Relaxed structures: TaMo4

Films of TaMo4 with (010) faces were cut to different thicknesses. Each has the bulk's composition, and bare surfaces. Indices refer to the conventional cell of the ordered crystal (Fmmm). On the cubic axes of the simpler crystal in which Mo and Ta aren't told apart, (010) is of the type {110}. The in-plane lattice was held at the bulk's, and all atoms relaxed.

TaMo4 (Fmmm), relaxed in PBE (Quantum ESPRESSO):
{"group": "Fmmm", "cell": {"a": 3.191, "b": 4.544, "c": 22.401}, "sites": [["Mo", "8i", 0, 0, 0.2008], ["Mo", "8i", 0, 0, 0.3974], ["Ta", "4a", 0, 0, 0]]}

The (010) surface of TaMo4 (Fmmm), 4.5 Å film, relaxed in PBE (Quantum ESPRESSO):
10
Lattice="11.3134 0.0002 0 -0.45 3.159 0 0 0 15.2727" pbc="T T F"
Ta -0.225 1.579 6.438
Mo 2.151 0.306 6.624
Mo 8.712 2.853 6.624
Mo 6.689 0.953 6.672
Mo 4.174 2.206 6.672
Mo 4.399 0.627 8.6
Mo 8.937 1.273 8.649
Mo 1.926 1.886 8.649
Mo 6.464 2.532 8.6
Ta 0 0 8.834

The (010) surface of TaMo4 (Fmmm), 6.8 Å film, relaxed in PBE (Quantum ESPRESSO):
15
Lattice="11.3134 0.0002 0 -0.45 3.159 0 0 0 17.5453" pbc="T T F"
Ta -0.225 1.579 6.417
Mo 2.261 0.322 6.591
Mo 6.648 0.947 6.629
Mo 4.215 2.212 6.629
Mo 8.603 2.837 6.591
Ta 0 0 8.773
Mo 4.422 0.63 8.773
Mo 8.878 1.265 8.773
Mo 1.986 1.894 8.773
Mo 6.441 2.529 8.773
Mo 6.648 0.947 10.916
Mo 4.215 2.212 10.916
Mo 2.261 0.322 10.955
Mo 8.603 2.837 10.955
Ta -0.225 1.579 11.129

The (010) surface of TaMo4 (Fmmm), 9.1 Å film, relaxed in PBE (Quantum ESPRESSO):
20
Lattice="11.3134 0.0002 0 -0.45 3.159 0 0 0 19.818" pbc="T T F"
Ta -0.225 1.579 6.419
Mo 2.263 0.322 6.598
Mo 6.647 0.947 6.638
Mo 4.217 2.212 6.638
Mo 8.6 2.837 6.598
Ta 0 0 8.734
Mo 4.436 0.632 8.786
Mo 8.853 1.261 8.761
Mo 2.011 1.898 8.761
Mo 6.427 2.527 8.786
Mo 6.652 0.948 11.032
Mo 4.211 2.212 11.032
Mo 2.236 0.318 11.057
Ta -0.225 1.579 11.084
Mo 8.628 2.841 11.057
Mo 4.442 0.633 13.18
Mo 8.825 1.257 13.22
Mo 2.038 1.902 13.22
Mo 6.422 2.526 13.18
Ta 0 0 13.399
